Relaxed structures: SrCu

In SrCu, every Sr atom was replaced by Ca, La or Eu. Each began in the structure of SrCu, and the atoms and the lattice relaxed within its symmetry.

SrCu (P63/mmc), relaxed in PBEsol (our DFT code):
{"group": "P6_3/mmc", "cell": {"a": 4.251, "c": 15.216}, "sites": [["Cu", "2b", 0, 0, 0.25], ["Cu", "2c", "1/3", "2/3", 0.25], ["Sr", "4f", "1/3", "2/3", 0.6209]]}

SrCu (P63/mmc), relaxed in LDA (GPAW):
{"group": "P6_3/mmc", "cell": {"a": 4.193, "c": 14.956}, "sites": [["Cu", "2b", 0, 0, 0.25], ["Cu", "2c", "1/3", "2/3", 0.25], ["Sr", "4f", "1/3", "2/3", 0.6206]]}

SrCu (P63/mmc), relaxed in optPBE-vdW (VASP):
{"group": "P6_3/mmc", "cell": {"a": 4.354, "c": 15.279}, "sites": [["Cu", "2b", 0, 0, 0.25], ["Cu", "2c", "1/3", "2/3", 0.25], ["Sr", "4f", "1/3", "2/3", 0.619]]}

SrCu (P63/mmc), relaxed in HSEsol (our DFT code):
{"group": "P6_3/mmc", "cell": {"a": 4.322, "c": 15.261}, "sites": [["Cu", "2b", 0, 0, 0.25], ["Cu", "2c", "1/3", "2/3", 0.25], ["Sr", "4f", "1/3", "2/3", 0.6209]]}

SrCu (P63/mmc), relaxed in WC (SIESTA):
{"group": "P6_3/mmc", "cell": {"a": 4.208, "c": 15.317}, "sites": [["Cu", "2b", 0, 0, 0.25], ["Cu", "2c", "1/3", "2/3", 0.25], ["Sr", "4f", "1/3", "2/3", 0.6182]]}

CaCu (P63/mmc), relaxed in PBEsol (our DFT code):
{"group": "P6_3/mmc", "cell": {"a": 4.126, "c": 13.941}, "sites": [["Ca", "4f", "1/3", "2/3", 0.6191], ["Cu", "2b", 0, 0, 0.25], ["Cu", "2c", "1/3", "2/3", 0.25]]}

CaCu (P63/mmc), relaxed in optPBE-vdW (VASP):
{"group": "P6_3/mmc", "cell": {"a": 4.213, "c": 13.964}, "sites": [["Ca", "4f", "1/3", "2/3", 0.6172], ["Cu", "2b", 0, 0, 0.25], ["Cu", "2c", "1/3", "2/3", 0.25]]}

CaCu (P63/mmc), relaxed in r2SCAN (our DFT code):
{"group": "P6_3/mmc", "cell": {"a": 4.152, "c": 14.212}, "sites": [["Ca", "4f", "1/3", "2/3", 0.6196], ["Cu", "2b", 0, 0, 0.25], ["Cu", "2c", "1/3", "2/3", 0.25]]}

CaCu (P63/mmc), relaxed in HSEsol (our DFT code):
{"group": "P6_3/mmc", "cell": {"a": 4.185, "c": 14.005}, "sites": [["Ca", "4f", "1/3", "2/3", 0.6192], ["Cu", "2b", 0, 0, 0.25], ["Cu", "2c", "1/3", "2/3", 0.25]]}

CaCu (P63/mmc), relaxed in HSE06 (our DFT code):
{"group": "P6_3/mmc", "cell": {"a": 4.243, "c": 14.141}, "sites": [["Ca", "4f", "1/3", "2/3", 0.6189], ["Cu", "2b", 0, 0, 0.25], ["Cu", "2c", "1/3", "2/3", 0.25]]}

LaCu (P63/mmc), relaxed in PBEsol (our DFT code):
{"group": "P6_3/mmc", "cell": {"a": 4.312, "c": 11.941}, "sites": [["Cu", "2b", 0, 0, 0.25], ["Cu", "2c", "1/3", "2/3", 0.25], ["La", "4f", "1/3", "2/3", 0.609]]}

LaCu (P63/mmc), relaxed in LDA (GPAW):
{"group": "P6_3/mmc", "cell": {"a": 4.287, "c": 11.355}, "sites": [["Cu", "2b", 0, 0, 0.25], ["Cu", "2c", "1/3", "2/3", 0.25], ["La", "4f", "1/3", "2/3", 0.6043]]}

LaCu (P63/mmc), relaxed in optPBE-vdW (VASP):
{"group": "P6_3/mmc", "cell": {"a": 4.362, "c": 12.854}, "sites": [["Cu", "2b", 0, 0, 0.25], ["Cu", "2c", "1/3", "2/3", 0.25], ["La", "4f", "1/3", "2/3", 0.6112]]}

LaCu (P63/mmc), relaxed in r2SCAN (our DFT code):
{"group": "P6_3/mmc", "cell": {"a": 4.344, "c": 12.81}, "sites": [["Cu", "2b", 0, 0, 0.25], ["Cu", "2c", "1/3", "2/3", 0.25], ["La", "4f", "1/3", "2/3", 0.6149]]}

LaCu (P63/mmc), relaxed in HSEsol (our DFT code):
{"group": "P6_3/mmc", "cell": {"a": 4.352, "c": 12.317}, "sites": [["Cu", "2b", 0, 0, 0.25], ["Cu", "2c", "1/3", "2/3", 0.25], ["La", "4f", "1/3", "2/3", 0.6121]]}

LaCu (P63/mmc), relaxed in HSE06 (our DFT code):
{"group": "P6_3/mmc", "cell": {"a": 4.387, "c": 12.944}, "sites": [["Cu", "2b", 0, 0, 0.25], ["Cu", "2c", "1/3", "2/3", 0.25], ["La", "4f", "1/3", "2/3", 0.6149]]}

LaCu (P63/mmc), relaxed in WC (SIESTA):
{"group": "P6_3/mmc", "cell": {"a": 4.307, "c": 11.87}, "sites": [["Cu", "2b", 0, 0, 0.25], ["Cu", "2c", "1/3", "2/3", 0.25], ["La", "4f", "1/3", "2/3", 0.607]]}

EuCu (P63/mmc), spin-polarized, relaxed in optPBE-vdW (VASP):
{"group": "P6_3/mmc", "cell": {"a": 4.264, "c": 13.952}, "sites": [["Cu", "2b", 0, 0, 0.25], ["Cu", "2c", "1/3", "2/3", 0.25], ["Eu", "4f", "1/3", "2/3", 0.6143]]}

EuCu (P63/mmc), spin-polarized, relaxed in r2SCAN (our DFT code):
{"group": "P6_3/mmc", "cell": {"a": 4.201, "c": 14.129}, "sites": [["Cu", "2b", 0, 0, 0.25], ["Cu", "2c", "1/3", "2/3", 0.25], ["Eu", "4f", "1/3", "2/3", 0.6142]]}

EuCu (P63/mmc), spin-polarized, relaxed in HSEsol (our DFT code):
{"group": "P6_3/mmc", "cell": {"a": 4.264, "c": 14.804}, "sites": [["Cu", "2b", 0, 0, 0.25], ["Cu", "2c", "1/3", "2/3", 0.25], ["Eu", "4f", "1/3", "2/3", 0.6199]]}

EuCu (P63/mmc), spin-polarized, relaxed in HSE06 (our DFT code):
{"group": "P6_3/mmc", "cell": {"a": 4.336, "c": 15.128}, "sites": [["Cu", "2b", 0, 0, 0.25], ["Cu", "2c", "1/3", "2/3", 0.25], ["Eu", "4f", "1/3", "2/3", 0.6202]]}

CaCu (P63/mmc), held on the lattice of SrCu, relaxed in PBEsol (our DFT code):
{"group": "P6_3/mmc", "cell": {"a": 4.251, "c": 15.216}, "sites": [["Ca", "4f", "1/3", "2/3", 0.6306], ["Cu", "2b", 0, 0, 0.25], ["Cu", "2c", "1/3", "2/3", 0.25]]}

CaCu (P63/mmc), held on the lattice of SrCu, relaxed in optPBE-vdW (VASP):
{"group": "P6_3/mmc", "cell": {"a": 4.354, "c": 15.278}, "sites": [["Ca", "4f", "1/3", "2/3", 0.6284], ["Cu", "2b", 0, 0, 0.25], ["Cu", "2c", "1/3", "2/3", 0.25]]}

CaCu (P63/mmc), held on the lattice of SrCu, relaxed in r2SCAN (our DFT code):
{"group": "P6_3/mmc", "cell": {"a": 4.291, "c": 15.617}, "sites": [["Ca", "4f", "1/3", "2/3", 0.6319], ["Cu", "2b", 0, 0, 0.25], ["Cu", "2c", "1/3", "2/3", 0.25]]}

CaCu (P63/mmc), held on the lattice of SrCu, relaxed in HSEsol (our DFT code):
{"group": "P6_3/mmc", "cell": {"a": 4.32, "c": 15.277}, "sites": [["Ca", "4f", "1/3", "2/3", 0.6296], ["Cu", "2b", 0, 0, 0.25], ["Cu", "2c", "1/3", "2/3", 0.25]]}

CaCu (P63/mmc), held on the lattice of SrCu, relaxed in HSE06 (our DFT code):
{"group": "P6_3/mmc", "cell": {"a": 4.391, "c": 15.449}, "sites": [["Ca", "4f", "1/3", "2/3", 0.6294], ["Cu", "2b", 0, 0, 0.25], ["Cu", "2c", "1/3", "2/3", 0.25]]}
